Computed properties of VFe5 (Cmmm)

VFe5 was modelled from VNi5 (Cmmm) by replacing Ni by Fe.

How was it computed?
r2SCAN: meta-GGA DFT (VASP), gave the structure
PET-OMat-S: machine-learned potential, relaxed for itself

Computing times, on virtual CPUs of a shared AMD EPYC server
Method | k-points | One run
r2SCAN (VASP) | 10×10×10 | not given
r2SCAN (GPAW) | 10×10×10 | 23 min on 8 CPUs
PET-OMat-S | n/a | under 1 s on 1 CPU
PBEsol+DMFT (w2dynamics) | 12×8×12 | not given
One run is the wall time to compute the 6-atom cell from scratch, at fixed geometry with those k-points, plus any analysis of its bands, orbitals and charges, which differs between methods. DMFT's k-points and times are for primitive cells, which can have fewer atoms, and one run covers its bands and all the iterations of its loop.

The cell's proportions changed by 39% as it relaxed. r2SCAN tends to overstate a metal's moments. The spins were started parallel, and another order may lie lower.

Where are the atoms?
The crystal is orthorhombic (Cmmm). Its primitive cell in fractional coordinates:
a, b, c = 6.215, 6.215, 4.026 Å; α, β, γ = 90°, 90°, 152.73°
V 0 0 0
Fe 0.5 0.5 0.5
Fe 0.6676 0.3324 0
Fe 0.3324 0.6676 0
Fe 0.8322 0.1678 0.5
Fe 0.1678 0.8322 0.5

What does the calculation predict?
Property | Method and value
Formation energy (eV/atom) | PET-OMat-S gives −0.080
Volume per atom (Å³) | PET-OMat-S gives 11.67
Bulk modulus (GPa) | PET-OMat-S gives 160

Dynamical mean-field theory (PBEsol+DMFT in w2dynamics; U = 6.6 eV and J = 0.82 eV on Fe d; U = 4.9 eV and J = 0.64 eV on V d) describes the paramagnet at 600 K. Such results depend on U and J. The paramagnet is a bad metal, in which d electrons of Fe scatter too strongly to form quasiparticles, so it has no mass enhancement. It has unscreened d moments of up to 1.9 μB.

What is known of its stability?
At 0 K, PET-OMat-S finds no imaginary vibration in a supercell of 48 atoms.